Relaxed structures: Ge3SiO8

Shear strain was applied to Ge3SiO8 between [001] and [010]. The strain is the decrease of the right angle between them, in hundredths of a radian. Indices refer to the conventional cell of the ordered crystal (P2). Only the atoms relaxed in the strained cells.

Ge3SiO8 (P2), relaxed in PBE (GPAW):
{"group": "P2", "cell": {"a": 4.313, "b": 5.335, "c": 4.77, "beta": 90.65}, "sites": [["Ge", "1b", 0, 0.1525, 0.5], ["Ge", "1c", 0.5, 0.3429, 0], ["Ge", "1d", 0.5, 0.6625, 0.5], ["O", "2e", 0.2257, 0.8844, 0.6855], ["O", "2e", 0.2284, 0.1042, 0.1665], ["O", "2e", 0.2565, 0.6217, 0.1637], ["O", "2e", 0.2704, 0.3874, 0.6677], ["Si", "1a", 0, 0.8465, 0]]}

Ge3SiO8 (P2), +1.5% shear strain between [001] and [010], relaxed in PBE (GPAW):
12
Lattice="-0.0527 -0.0004 -4.3159 0.04 5.3315 0 4.7671 0.0358 0.002" pbc="T T T"
Si -0.017 4.512 -4.313
O 3.936 0.583 -3.33
O 1.494 4.724 -3.343
O 3.972 3.343 -3.205
O 1.563 2.075 -3.146
Ge -0.011 1.826 -2.164
Ge 2.379 3.551 -2.152
O 3.185 2.092 -1.164
O 0.792 3.321 -1.105
O 0.787 0.562 -0.987
O 3.293 4.742 -0.974
Ge 2.386 0.832 -0.004

Ge3SiO8 (P2), +3% shear strain between [001] and [010], relaxed in PBE (GPAW):
12
Lattice="-0.0527 -0.0008 -4.3159 0.0799 5.3315 0 4.7671 0.0716 0.002" pbc="T T T"
Si 0.019 4.511 -4.309
O 3.94 0.612 -3.332
O 1.529 4.733 -3.344
O 3.997 3.372 -3.203
O 1.579 2.084 -3.144
Ge 0.004 1.825 -2.17
Ge 2.402 3.57 -2.146
O 3.202 2.118 -1.162
O 0.818 3.328 -1.102
O 0.791 0.569 -0.989
O 3.329 4.768 -0.975
Ge 2.389 0.851 -0.008

Ge3SiO8 (P2), +4.5% shear strain between [001] and [010], relaxed in PBE (GPAW):
12
Lattice="-0.0527 -0.0011 -4.3159 0.1199 5.3315 0.0001 4.7671 0.1074 0.002" pbc="T T T"
Si 0.055 4.509 -4.305
O 3.943 0.64 -3.334
O 1.565 4.742 -3.345
O 4.021 3.401 -3.201
O 1.595 2.094 -3.142
Ge 0.019 1.823 -2.176
Ge 2.424 3.589 -2.141
O 3.22 2.145 -1.161
O 0.844 3.334 -1.1
O 0.796 0.576 -0.991
O 3.366 4.795 -0.976
Ge 2.391 0.87 -0.013
